Computed properties of Zr8Ir5RhPd2 (Cm)

Zr8Ir5RhPd2 was derived from Zr4Rh3Co (Pm) by replacing 83.3% of the Rh by Ir in an ordered pattern, then replacing Co by Pd.

Method
The DFT code relaxed the cell in PBEsol, with the DFT code's soft PAW datasets, plane waves to 420 eV, Gaussian smearing of 0.1 eV. That geometry also served for the hybrid HSE06. A copy was also relaxed with the machine-learned potential PET-OMat-S and r2SCAN.

Computing times, on virtual CPUs of a shared AMD EPYC server
Method | k-points | One run
PBEsol | 5×5×5 | 3 min on 1 CPU
r2SCAN | 5×5×5 | 88 s on 2 CPUs
HSE06 | 5×5×5 | 2.1 min on 12 CPUs
HISS | 5×5×5 | 3.1 min on 12 CPUs
PET-OMat-S | n/a | under 1 s on 1 CPU
One run is the wall time to compute the 16-atom cell from scratch, at fixed geometry with those k-points, plus any analysis of its bands, orbitals and charges, which differs between methods.

HSE06 tends to make a metal's bands too wide and its moments too large, so a GGA is often nearer to measurement. The density of states is a broadened average over interpolated bands, and can be 20% or more from the value at the Fermi level itself.

Structure
data_Zr8Ir5RhPd2
_symmetry_space_group_name_H-M 'Cm'
_symmetry_Int_Tables_number 8
_cell_length_a 10.756
_cell_length_b 8.806
_cell_length_c 8.122
_cell_angle_alpha 90
_cell_angle_beta 131.42
_cell_angle_gamma 90
loop_
_atom_site_label
_atom_site_fract_x
_atom_site_fract_y
_atom_site_fract_z
Pd1 0.452 0.2499 0.877
Zr1 0.2561 0.2503 0.0035
Zr2 0.1129 0.2482 0.5027
Zr3 0.5853 0 0.1644
Zr4 0.0851 0 0.1642
Zr5 0.9378 0 0.6483
Zr6 0.4397 0 0.6496
Ir1 0.2889 0.2489 0.375
Rh1 0.4086 0 0.2784
Ir2 0.9056 0 0.2756
Ir3 0.744 0 0.7842
Ir4 0.2455 0 0.7885

Properties
Property | PBEsol | HSE06 | PET-OMat-S | r2SCAN
Formation energy (eV/atom) | −0.822 | n/a | −0.859 | −0.910
Volume per atom (Å³) | 18.03 | n/a | 18.74 | 18.50
Bulk modulus (GPa) | n/a | n/a | 163 | n/a
Density of states within 0.4 eV of E_F (states/eV per atom) | 0.69 | 0.55 | n/a | 0.67

It has no band gap in PBEsol. It has none in HSE06 or HISS either.

Stability
At 0 K, PET-OMat-S finds no imaginary vibration at the zone centre.